Relaxed structures: Mg2PdAl

A uniaxial stress strained Mg2PdAl along [100]. Positive strain is tensile. The atoms and the rest of the lattice relaxed, so that the only stress is the imposed one.

Mg2PdAl (P4/mmm), unstable to distortion according to a learned potential, relaxed in r2SCAN (VASP):
{"group": "P4/mmm", "cell": {"a": 4.056, "c": 4.087}, "sites": [["Al", "1a", 0, 0, 0], ["Mg", "2e", 0, 0.5, 0.5], ["Pd", "1c", 0.5, 0.5, 0]]}

Mg2PdAl (P4/mmm), unstable to distortion according to a learned potential, relaxed in mBEEF (VASP):
{"group": "P4/mmm", "cell": {"a": 4.02, "c": 4.124}, "sites": [["Al", "1a", 0, 0, 0], ["Mg", "2e", 0, 0.5, 0.5], ["Pd", "1c", 0.5, 0.5, 0]]}

Mg2PdAl (P4/mmm), unstable to distortion according to a learned potential, relaxed in LAK (VASP):
{"group": "P4/mmm", "cell": {"a": 4.091, "c": 4.121}, "sites": [["Al", "1a", 0, 0, 0], ["Mg", "2e", 0, 0.5, 0.5], ["Pd", "1c", 0.5, 0.5, 0]]}

Mg2PdAl (P4/mmm), unstable to distortion according to a learned potential, relaxed in LDA (SIESTA):
{"group": "P4/mmm", "cell": {"a": 4.023, "c": 4.049}, "sites": [["Al", "1a", 0, 0, 0], ["Mg", "2e", 0, 0.5, 0.5], ["Pd", "1c", 0.5, 0.5, 0]]}

Mg2PdAl (P4/mmm), -1.2% uniaxial strain along [100], relaxed in r2SCAN (VASP):
{"group": "Pmmm", "cell": {"a": 4.007, "b": 4.074, "c": 4.111}, "sites": [["Al", "1a", 0, 0, 0], ["Mg", "1d", 0.5, 0, 0.5], ["Mg", "1g", 0, 0.5, 0.5], ["Pd", "1f", 0.5, 0.5, 0]]}

Mg2PdAl (P4/mmm), -1.2% uniaxial strain along [100], relaxed in PBEsol (Quantum ESPRESSO):
{"group": "Pmmm", "cell": {"a": 4.0, "b": 4.068, "c": 4.102}, "sites": [["Al", "1a", 0, 0, 0], ["Mg", "1d", 0.5, 0, 0.5], ["Mg", "1g", 0, 0.5, 0.5], ["Pd", "1f", 0.5, 0.5, 0]]}

Mg2PdAl (P4/mmm), -1.2% uniaxial strain along [100], relaxed in mBEEF (VASP):
{"group": "Pmmm", "cell": {"a": 3.971, "b": 4.059, "c": 4.13}, "sites": [["Al", "1a", 0, 0, 0], ["Mg", "1d", 0.5, 0, 0.5], ["Mg", "1g", 0, 0.5, 0.5], ["Pd", "1f", 0.5, 0.5, 0]]}

Mg2PdAl (P4/mmm), -1.2% uniaxial strain along [100], relaxed in LAK (VASP):
{"group": "Pmmm", "cell": {"a": 4.042, "b": 4.11, "c": 4.143}, "sites": [["Al", "1a", 0, 0, 0], ["Mg", "1d", 0.5, 0, 0.5], ["Mg", "1g", 0, 0.5, 0.5], ["Pd", "1f", 0.5, 0.5, 0]]}

Mg2PdAl (P4/mmm), -1.2% uniaxial strain along [100], relaxed in LDA (SIESTA):
{"group": "Pmmm", "cell": {"a": 3.975, "b": 4.044, "c": 4.069}, "sites": [["Al", "1a", 0, 0, 0], ["Mg", "1d", 0.5, 0, 0.5], ["Mg", "1g", 0, 0.5, 0.5], ["Pd", "1f", 0.5, 0.5, 0]]}

Mg2PdAl (P4/mmm), -2.4% uniaxial strain along [100], relaxed in r2SCAN (VASP):
{"group": "Pmmm", "cell": {"a": 3.958, "b": 4.096, "c": 4.133}, "sites": [["Al", "1a", 0, 0, 0], ["Mg", "1d", 0.5, 0, 0.5], ["Mg", "1g", 0, 0.5, 0.5], ["Pd", "1f", 0.5, 0.5, 0]]}

Mg2PdAl (P4/mmm), -2.4% uniaxial strain along [100], relaxed in PBEsol (Quantum ESPRESSO):
{"group": "Pmmm", "cell": {"a": 3.952, "b": 4.088, "c": 4.125}, "sites": [["Al", "1a", 0, 0, 0], ["Mg", "1d", 0.5, 0, 0.5], ["Mg", "1g", 0, 0.5, 0.5], ["Pd", "1f", 0.5, 0.5, 0]]}

Mg2PdAl (P4/mmm), -2.4% uniaxial strain along [100], relaxed in mBEEF (VASP):
{"group": "Pmmm", "cell": {"a": 3.923, "b": 4.085, "c": 4.145}, "sites": [["Al", "1a", 0, 0, 0], ["Mg", "1d", 0.5, 0, 0.5], ["Mg", "1g", 0, 0.5, 0.5], ["Pd", "1f", 0.5, 0.5, 0]]}

Mg2PdAl (P4/mmm), -2.4% uniaxial strain along [100], relaxed in LAK (VASP):
{"group": "Pmmm", "cell": {"a": 3.993, "b": 4.14, "c": 4.162}, "sites": [["Al", "1a", 0, 0, 0], ["Mg", "1d", 0.5, 0, 0.5], ["Mg", "1g", 0, 0.5, 0.5], ["Pd", "1f", 0.5, 0.5, 0]]}

Mg2PdAl (P4/mmm), -2.4% uniaxial strain along [100], relaxed in LDA (SIESTA):
{"group": "Pmmm", "cell": {"a": 3.926, "b": 4.065, "c": 4.09}, "sites": [["Al", "1a", 0, 0, 0], ["Mg", "1d", 0.5, 0, 0.5], ["Mg", "1g", 0, 0.5, 0.5], ["Pd", "1f", 0.5, 0.5, 0]]}

Mg2PdAl (P4/mmm), -3.6% uniaxial strain along [100], relaxed in r2SCAN (VASP):
{"group": "Pmmm", "cell": {"a": 3.91, "b": 4.126, "c": 4.148}, "sites": [["Al", "1a", 0, 0, 0], ["Mg", "1d", 0.5, 0, 0.5], ["Mg", "1g", 0, 0.5, 0.5], ["Pd", "1f", 0.5, 0.5, 0]]}

Mg2PdAl (P4/mmm), -3.6% uniaxial strain along [100], relaxed in PBEsol (Quantum ESPRESSO):
{"group": "Pmmm", "cell": {"a": 3.903, "b": 4.113, "c": 4.143}, "sites": [["Al", "1a", 0, 0, 0], ["Mg", "1d", 0.5, 0, 0.5], ["Mg", "1g", 0, 0.5, 0.5], ["Pd", "1f", 0.5, 0.5, 0]]}

Mg2PdAl (P4/mmm), -3.6% uniaxial strain along [100], relaxed in mBEEF (VASP):
{"group": "Pmmm", "cell": {"a": 3.875, "b": 4.115, "c": 4.164}, "sites": [["Al", "1a", 0, 0, 0], ["Mg", "1d", 0.5, 0, 0.5], ["Mg", "1g", 0, 0.5, 0.5], ["Pd", "1f", 0.5, 0.5, 0]]}

Mg2PdAl (P4/mmm), -3.6% uniaxial strain along [100], relaxed in LAK (VASP):
{"group": "Pmmm", "cell": {"a": 3.944, "b": 4.173, "c": 4.177}, "sites": [["Al", "1a", 0, 0, 0], ["Mg", "1d", 0.5, 0, 0.5], ["Mg", "1g", 0, 0.5, 0.5], ["Pd", "1f", 0.5, 0.5, 0]]}

Mg2PdAl (P4/mmm), -3.6% uniaxial strain along [100], relaxed in LDA (SIESTA):
{"group": "Pmmm", "cell": {"a": 3.878, "b": 4.089, "c": 4.11}, "sites": [["Al", "1a", 0, 0, 0], ["Mg", "1d", 0.5, 0, 0.5], ["Mg", "1g", 0, 0.5, 0.5], ["Pd", "1f", 0.5, 0.5, 0]]}

Mg2PdAl (P4/mmm), -3.6% uniaxial strain along [100], other dimensions held, relaxed in r2SCAN (VASP):
{"group": "Pmmm", "cell": {"a": 3.91, "b": 4.056, "c": 4.088}, "sites": [["Al", "1a", 0, 0, 0], ["Mg", "1d", 0.5, 0, 0.5], ["Mg", "1g", 0, 0.5, 0.5], ["Pd", "1f", 0.5, 0.5, 0]]}

Mg2PdAl (P4/mmm), -3.6% uniaxial strain along [100], other dimensions held, relaxed in PBEsol (Quantum ESPRESSO):
{"group": "Pmmm", "cell": {"a": 3.903, "b": 4.049, "c": 4.081}, "sites": [["Al", "1a", 0, 0, 0], ["Mg", "1d", 0.5, 0, 0.5], ["Mg", "1g", 0, 0.5, 0.5], ["Pd", "1f", 0.5, 0.5, 0]]}

Mg2PdAl (P4/mmm), -3.6% uniaxial strain along [100], other dimensions held, relaxed in mBEEF (VASP):
{"group": "Pmmm", "cell": {"a": 3.875, "b": 4.019, "c": 4.124}, "sites": [["Al", "1a", 0, 0, 0], ["Mg", "1d", 0.5, 0, 0.5], ["Mg", "1g", 0, 0.5, 0.5], ["Pd", "1f", 0.5, 0.5, 0]]}

Mg2PdAl (P4/mmm), -3.6% uniaxial strain along [100], other dimensions held, relaxed in LAK (VASP):
{"group": "Pmmm", "cell": {"a": 3.944, "b": 4.091, "c": 4.12}, "sites": [["Al", "1a", 0, 0, 0], ["Mg", "1d", 0.5, 0, 0.5], ["Mg", "1g", 0, 0.5, 0.5], ["Pd", "1f", 0.5, 0.5, 0]]}

Mg2PdAl (P4/mmm), -3.6% uniaxial strain along [100], other dimensions held, relaxed in LDA (SIESTA):
{"group": "Pmmm", "cell": {"a": 3.878, "b": 4.023, "c": 4.049}, "sites": [["Al", "1a", 0, 0, 0], ["Mg", "1d", 0.5, 0, 0.5], ["Mg", "1g", 0, 0.5, 0.5], ["Pd", "1f", 0.5, 0.5, 0]]}
